Cubic KHgBr3 from first principles

KHgBr3 was derived from CsHgBr3 (Pm-3m) by replacing Cs by K.

Method
The geometry is from r2SCAN (VASP, 450 eV cutoff) under symmetry constraints. Values from PBEsol (Quantum ESPRESSO) and the machine-learned potential PET-OMAD-S follow a separate relaxation.

Computing times, on virtual CPUs of a shared Intel Xeon server
Method | k-points | One run
r2SCAN (VASP) | 7×7×7 | not given
r2SCAN (GPAW) | 7×7×7 | 86 s on 4 CPUs
PBEsol (Quantum ESPRESSO) | 7×7×7 | not given
TPSS (VASP) | 7×7×7 | not given
PET-OMAD-S | n/a | under 1 s on 1 CPU
One run is the wall time to compute the 5-atom cell from scratch, at fixed geometry with those k-points, plus any analysis of its bands, orbitals and charges, which differs between methods.

A machine-learned potential finds that this structure, once disturbed, distorts and gains at least 66 meV per atom. The formation energy's elemental references include the Br2 molecule. The density of states is a broadened average over interpolated bands, and can be 20% or more from the value at the Fermi level itself.

Structure
Cubic, Pm-3m (No. 221), with a = 5.561 Å
Br 3c (0, 1/2, 1/2)
K 1a (0, 0, 0)
Hg 1b (1/2, 1/2, 1/2)

Properties
Formation energy (eV/atom): r2SCAN gives −1.160, PBEsol gives −1.045, PET-OMAD-S gives −1.036
Volume per atom (Å³): r2SCAN gives 34.40, PBEsol gives 33.28, PET-OMAD-S gives 33.18
Bulk modulus (GPa): PET-OMAD-S gives 27
Density of states at E_F (states/eV per atom): r2SCAN gives 0.15, PBEsol gives 0.17

It has no band gap in r2SCAN, and the states at the Fermi level are mainly Br p and Hg d.

Stability
At 0 K, PET-OMAD-S finds it unstable, with imaginary vibration at the zone centre (down to 32i cm⁻¹).